Relaxed structures: SrMn2C2

Films of SrMn2C2 with (100) faces were cut to different thicknesses. Each has the bulk's composition, and bare surfaces. Indices refer to the conventional cell of the ordered crystal (I4/mmm). The in-plane lattice was held at the bulk's, and all atoms relaxed.

SrMn2C2 (I4/mmm), spin-polarized, relaxed in PBEsol (VASP) (doubtful: it relaxed to a cell whose proportions differ from the given one's by over 8%):
{"group": "I4/mmm", "cell": {"a": 3.543, "c": 10.431}, "sites": [["C", "4e", 0, 0, 0.3207], ["Mn", "4d", 0, 0.5, 0.25], ["Sr", "2a", 0, 0, 0]]}

The (100) surface of SrMn2C2 (I4/mmm), 3.5 Å film, spin-polarized, relaxed in r2SCAN (VASP):
10
Lattice="11.1488 0 0 0 3.4779 0 0 0 14.7713" pbc="T T F"
C 2.258 1.739 6.411
C 8.891 1.739 6.411
Mn 2.87 0 6.523
Mn 8.278 0 6.523
Sr 0 0 7.294
Sr 5.574 1.739 7.477
Mn 2.704 1.739 8.249
Mn 8.445 1.739 8.249
C 3.317 0 8.36
C 7.832 0 8.36

The (100) surface of SrMn2C2 (I4/mmm), 3.5 Å film, spin-polarized, relaxed in PBEsol (VASP):
10
Lattice="10.431 0 0 0 3.5425 0 0 0 14.7713" pbc="T T F"
Mn 2.515 0 6.544
Mn 7.916 0 6.544
C 1.94 1.771 6.548
C 8.491 1.771 6.548
Sr 5.215 1.771 6.815
Sr 0 0 7.957
C 3.276 0 8.223
C 7.155 0 8.223
Mn 2.701 1.771 8.227
Mn 7.73 1.771 8.227

The (100) surface of SrMn2C2 (I4/mmm), 5.3 Å film, spin-polarized, relaxed in r2SCAN (VASP) (doubtful):
15
Lattice="11.1488 0 0 0 3.4779 0 0 0 16.5425" pbc="T T F"
Mn 2.686 0 6.496
Mn 8.463 0 6.496
Sr 5.574 1.739 6.549
C 1.968 1.739 6.713
C 9.18 1.739 6.713
Sr 0 0 8.271
C 3.812 0 8.271
C 7.337 0 8.271
Mn 2.966 1.739 8.271
Mn 8.182 1.739 8.271
C 1.968 1.739 9.83
C 9.18 1.739 9.83
Mn 2.686 0 10.047
Mn 8.463 0 10.047
Sr 5.574 1.739 9.993

The (100) surface of SrMn2C2 (I4/mmm), 5.3 Å film, spin-polarized, relaxed in PBEsol (VASP):
15
Lattice="10.431 0 0 0 3.5425 0 0 0 16.5425" pbc="T T F"
Sr 5.215 1.771 6.339
Mn 2.537 0 6.631
Mn 7.894 0 6.631
C 1.97 1.771 6.654
C 8.461 1.771 6.654
Sr 0 0 8.271
C 3.549 0 8.271
C 6.882 0 8.271
Mn 2.879 1.771 8.271
Mn 7.552 1.771 8.271
Mn 2.537 0 9.911
Mn 7.894 0 9.911
C 1.97 1.771 9.889
C 8.461 1.771 9.889
Sr 5.215 1.771 10.204

The (100) surface of SrMn2C2 (I4/mmm), 7.1 Å film, spin-polarized, relaxed in r2SCAN (VASP):
20
Lattice="11.1488 0 0 0 3.4779 0 0 0 18.3138" pbc="T T F"
Mn 2.79 0 6.513
Mn 8.359 0 6.513
C 1.959 1.739 6.677
C 9.19 1.739 6.677
Sr 5.574 1.739 6.873
Sr 0 0 7.801
C 3.755 0 8.328
C 7.393 0 8.328
Mn 2.847 1.739 8.328
Mn 8.302 1.739 8.328
Mn 2.728 0 9.986
Mn 8.421 0 9.986
C 1.819 1.739 9.986
C 9.33 1.739 9.986
Sr 5.574 1.739 10.513
Sr 0 0 11.441
C 3.615 0 11.636
C 7.533 0 11.636
Mn 2.784 1.739 11.801
Mn 8.364 1.739 11.801

The (100) surface of SrMn2C2 (I4/mmm), 7.1 Å film, spin-polarized, relaxed in PBEsol (VASP):
20
Lattice="10.431 0 0 0 3.5425 0 0 0 18.3138" pbc="T T F"
Sr 5.215 1.771 6.483
Mn 2.619 0 6.624
Mn 7.812 0 6.624
C 2.056 1.771 6.605
C 8.375 1.771 6.605
Sr 0 0 7.943
C 3.449 0 8.342
C 6.982 0 8.342
Mn 2.758 1.771 8.325
Mn 7.673 1.771 8.325
Mn 2.457 0 9.989
Mn 7.974 0 9.989
C 1.767 1.771 9.972
C 8.664 1.771 9.972
Sr 5.215 1.771 10.371
C 3.16 0 11.709
C 7.271 0 11.709
Mn 2.597 1.771 11.69
Mn 7.834 1.771 11.69
Sr 0 0 11.831
